Relaxed structures: CdTiO3

Films of CdTiO3 with (10-11) faces were cut to different thicknesses. Each has the bulk's composition, and bare surfaces. The in-plane lattice was held at the bulk's, and all atoms relaxed.

The (10-11) surface of CdTiO3 (R-3), 4.3 Å film, relaxed in r2SCAN (VASP):
10
Lattice="5.8269 0.003 0 -2.3767 4.6926 0 0 0 16.7978" pbc="T T F"
O 2.92 0.762 6.663
Cd 2.241 4.174 6.923
O -1.438 3.643 7.421
Ti 1.726 0.745 7.974
O 1.417 2.592 8.282
O -0.346 0.898 8.516
Ti -0.655 2.745 8.823
O 0.132 4.54 9.377
Cd 2.28 4.012 9.874
O 3.977 2.731 10.134

The (10-11) surface of CdTiO3 (R-3), 4.3 Å film, relaxed in PBEsol (Quantum ESPRESSO):
10
Lattice="5.7963 0 0 -2.3666 4.6726 0 0 0 16.7978" pbc="T T F"
O 2.908 0.741 6.662
Cd 2.229 4.165 6.936
O -1.441 3.629 7.427
Ti 1.722 0.737 7.974
O 1.405 2.576 8.268
O -0.342 0.898 8.53
Ti -0.659 2.737 8.824
O 0.138 4.517 9.371
Cd 2.264 3.982 9.862
O 3.951 2.733 10.136

The (10-11) surface of CdTiO3 (R-3), 8.7 Å film, relaxed in r2SCAN (VASP):
20
Lattice="5.8269 0.003 0 -2.3767 4.6926 0 0 0 21.1358" pbc="T T F"
O 2.783 0.691 6.514
Cd 2.164 4.202 6.914
O -1.492 3.599 7.603
Ti 1.611 0.736 7.834
O 1.366 2.618 8.187
O -0.457 0.951 8.45
Ti -0.54 2.737 8.99
O 2.458 0.047 9.305
Cd 2.258 4.059 9.921
O 3.953 2.713 10.335
O 0.566 2.524 10.8
Cd 2.261 1.178 11.214
O 4.438 0.497 11.83
Ti -0.768 2.497 12.146
O -0.85 4.283 12.686
O 3.153 2.619 12.949
Ti 2.908 4.501 13.302
O 0.184 1.635 13.533
Cd 2.355 1.035 14.222
O 1.736 4.546 14.622

The (10-11) surface of CdTiO3 (R-3), 8.7 Å film, relaxed in PBEsol (Quantum ESPRESSO):
20
Lattice="5.7963 0 0 -2.3666 4.6726 0 0 0 21.1358" pbc="T T F"
O 2.779 0.667 6.527
Cd 2.153 4.179 6.939
O -1.486 3.578 7.614
Ti 1.612 0.725 7.845
O 1.36 2.597 8.195
O -0.45 0.941 8.466
Ti -0.539 2.722 8.994
O 2.458 0.04 9.31
Cd 2.253 4.039 9.931
O 3.931 2.699 10.34
O 0.562 2.513 10.796
Cd 2.24 1.172 11.205
O 4.402 0.498 11.826
Ti -0.764 2.489 12.142
O -0.853 4.27 12.67
O 3.133 2.614 12.941
Ti 2.881 4.487 13.291
O 0.183 1.633 13.522
Cd 2.339 1.032 14.197
O 1.714 4.544 14.608

The (10-11) surface of CdTiO3 (R-3), 13.0 Å film, relaxed in r2SCAN (VASP):
30
Lattice="5.8269 0.003 0 -2.3767 4.6926 0 0 0 25.4738" pbc="T T F"
O 2.811 0.688 6.514
Cd 2.18 4.18 6.924
O -1.471 3.585 7.564
Ti 1.625 0.726 7.819
O 1.364 2.6 8.178
O -0.448 0.924 8.458
Ti -0.535 2.719 8.95
O 2.459 0.028 9.292
Cd 2.242 4.089 9.987
O 3.917 2.679 10.278
O 0.54 2.524 10.785
Cd 2.256 1.178 11.193
O 4.476 0.51 11.904
Ti -0.844 2.515 12.054
O -0.923 4.33 12.579
O 3.064 2.65 12.895
Ti 2.985 4.466 13.42
O 0.042 1.778 13.57
Cd 2.262 1.11 14.28
O 1.601 4.457 14.689
O -1.776 4.301 15.196
Cd -0.101 2.892 15.487
O 2.058 2.26 16.182
Ti 2.676 4.261 16.524
O 4.965 1.364 17.016
O 0.777 4.381 17.296
Ti 2.893 1.562 17.655
O 3.612 3.396 17.909
Cd -0.039 2.8 18.55
O 1.707 1.6 18.96

The (10-11) surface of CdTiO3 (R-3), 13.0 Å film, relaxed in PBEsol (Quantum ESPRESSO):
30
Lattice="5.7963 0 0 -2.3666 4.6726 0 0 0 25.4738" pbc="T T F"
O 2.798 0.663 6.535
Cd 2.163 4.16 6.956
O -1.474 3.565 7.585
Ti 1.619 0.715 7.839
O 1.35 2.58 8.19
O -0.447 0.915 8.482
Ti -0.541 2.706 8.963
O 2.452 0.022 9.305
Cd 2.233 4.069 10.001
O 3.891 2.665 10.291
O 0.537 2.512 10.79
Cd 2.238 1.17 11.196
O 4.45 0.505 11.906
Ti -0.835 2.506 12.06
O -0.921 4.315 12.577
O 3.047 2.633 12.897
Ti 2.961 4.442 13.414
O 0.042 1.771 13.568
Cd 2.255 1.105 14.278
O 1.59 4.436 14.684
O -1.765 4.283 15.183
Cd -0.107 2.879 15.473
O 2.041 2.253 16.168
Ti 2.667 4.242 16.511
O 4.94 1.361 16.991
O 0.776 4.368 17.283
Ti 2.874 1.56 17.635
O 3.6 3.383 17.889
Cd -0.036 2.788 18.518
O 1.694 1.612 18.939

The (10-11) surface of CdTiO3 (R-3), 17.4 Å film, relaxed in r2SCAN (VASP):
40
Lattice="5.8269 0.003 0 -2.3767 4.6926 0 0 0 29.8118" pbc="T T F"
O 2.784 0.691 6.499
Cd 2.157 4.187 6.902
O -1.493 3.589 7.554
Ti 1.603 0.731 7.809
O 1.345 2.608 8.162
O -0.467 0.93 8.435
Ti -0.554 2.724 8.937
O 2.436 0.034 9.284
Cd 2.226 4.08 9.954
O 3.905 2.677 10.269
O 0.532 2.522 10.77
Cd 2.247 1.173 11.201
O 4.48 0.499 11.873
Ti -0.848 2.509 12.04
O -0.934 4.321 12.573
O 3.06 2.628 12.892
Ti 2.984 4.455 13.379
O 0.034 1.766 13.553
Cd 2.244 1.138 14.341
O 1.566 4.421 14.635
O -1.803 4.304 15.177
Cd -0.104 2.893 15.471
O 2.106 2.266 16.259
Ti 2.606 4.273 16.433
O 4.906 1.406 16.92
O 0.697 4.404 17.239
Ti 2.987 1.523 17.772
O 3.486 3.536 17.939
Cd -0.108 2.859 18.611
O 1.608 1.51 19.042
O 4.062 1.358 19.543
Cd 3.363 4.647 19.858
O -0.297 3.998 20.528
Ti 2.694 1.308 20.874
O 2.606 3.101 21.377
O 0.794 1.424 21.649
Ti 0.536 3.301 22.002
O 3.632 0.443 22.257
Cd 3.432 4.54 22.91
O -0.645 3.341 23.313

The (10-11) surface of CdTiO3 (R-3), 17.4 Å film, relaxed in PBEsol (Quantum ESPRESSO):
40
Lattice="5.7963 0 0 -2.3666 4.6726 0 0 0 29.8118" pbc="T T F"
O 2.778 0.669 6.536
Cd 2.144 4.169 6.949
O -1.491 3.571 7.589
Ti 1.601 0.722 7.843
O 1.336 2.59 8.191
O -0.462 0.923 8.474
Ti -0.556 2.712 8.964
O 2.433 0.029 9.311
Cd 2.22 4.063 9.982
O 3.881 2.664 10.294
O 0.529 2.511 10.789
Cd 2.229 1.167 11.215
O 4.453 0.496 11.886
Ti -0.84 2.503 12.057
O -0.932 4.307 12.582
O 3.041 2.614 12.902
Ti 2.958 4.432 13.384
O 0.031 1.76 13.563
Cd 2.235 1.134 14.343
O 1.552 4.401 14.638
O -1.793 4.284 15.174
Cd -0.108 2.879 15.469
O 2.095 2.253 16.249
Ti 2.598 4.253 16.428
O 4.882 1.399 16.91
O 0.691 4.378 17.23
Ti 2.966 1.51 17.754
O 3.47 3.517 17.925
Cd -0.103 2.845 18.597
O 1.597 1.501 19.023
O 4.042 1.348 19.518
Cd 3.336 4.623 19.83
O -0.306 3.983 20.501
Ti 2.682 1.301 20.847
O 2.589 3.089 21.338
O 0.79 1.423 21.621
Ti 0.525 3.291 21.968
O 3.617 0.441 22.223
Cd 3.411 4.516 22.862
O -0.652 3.343 23.276
